TiNi2Pt2 (P2/m)

TiNi2Pt2 was modelled from NbAu4 (R-3m) by replacing Au by Ni, then replacing Nb by Ti, then making a 1 + 1 superlattice of Ni and Pt (11-20) planes ({110} on the underlying cubic axes).

How was it computed?
r2SCAN: meta-GGA DFT (our DFT code), gave the structure
HSE06: hybrid DFT (our DFT code), relaxed for itself

Computing times, on virtual CPUs of a shared AMD EPYC server
Method | k-points | One run
r2SCAN (our DFT code) | 12×7×3 | 2.2 min on 2 CPUs
r2SCAN (VASP) | 12×7×3 | not given
mBEEF (VASP) | 12×7×3 | not given
r2SCAN+rVV10 (our DFT code) | 12×7×3 | 64 s on 2 CPUs
HSE06 (our DFT code) | 11×7×3 | 1.7 min on 12 CPUs
PBEsol+DMFT (w2dynamics) | 12×8×4 | not given
One run is the wall time to compute the 10-atom cell from scratch, at fixed geometry with those k-points, plus any analysis of its bands, orbitals and charges, which differs between methods. DMFT's k-points and times are for primitive cells, which can have fewer atoms, and one run covers its bands and all the iterations of its loop.

r2SCAN tends to overstate a metal's moments. HSE06 tends to make a metal's bands too wide and its moments too large, so a GGA is often nearer to measurement. The density of states is a broadened average over interpolated bands, and can be 20% or more from the value at the Fermi level itself. Bulk TiNi2Pt2 (1 + 1 superlattice) was computed with parallel spins. At its relaxed geometry under PBEsol, one antiparallel start ends within 15 meV per magnetic atom, so the true order is left open. That test may not hold for r2SCAN, which finds much larger moments.

Where are the atoms?
The crystal is monoclinic (P2/m). Its primitive cell in POSCAR format:
TiNi2Pt2
1.0
0 0 -2.7497
0.521 -4.5119 0
-10.9041 -0.3093 0
Ti Pt Ni
2 4 4
Direct
0 0 0
0.5 0.5 0
0 0.2032 0.5984
0 0.7968 0.4016
0 0.3915 0.1983
0 0.6085 0.8017
0.5 0.702 0.5981
0.5 0.298 0.4019
0.5 0.8961 0.2
0.5 0.1039 0.8

What does the calculation predict?
Property | Method and value
Formation energy (eV/atom) | r2SCAN gives −0.251
Spin moment per atom (μB) | r2SCAN gives 0.30, HSE06 gives 0.50
Volume per atom (Å³) | r2SCAN gives 13.57
Density of states within 0.4 eV of E_F (states/eV per atom) | r2SCAN gives 1.01, HSE06 gives 0.42

It has no band gap in r2SCAN, and the states at the Fermi level are mainly Ni d and Pt d. It has none in HSE06 either. Local-orbital LDA in the program SIESTA disagrees on the density of states within 0.4 eV of E_F, giving 1.40 states/eV per atom. PBEsol in our DFT code disagrees on the density of states within 0.4 eV of E_F, giving 1.32 states/eV per atom. The hybrid HISS in our DFT code has no result, as its electronic state failed the program's own checks. The machine-learned potential SevenNet-0 has no result, as it relaxes the crystal to another structure. Dynamical mean-field theory (PBEsol+DMFT in w2dynamics; U = 8.5 eV and J = 0.93 eV on Ni d; U = 3.7 eV and J = 0.57 eV on Ti d) describes the paramagnet at 600 K. Such results depend on U and J. The paramagnet is a Fermi liquid. It has a mass enhancement of 1.7 and no large unscreened d moment.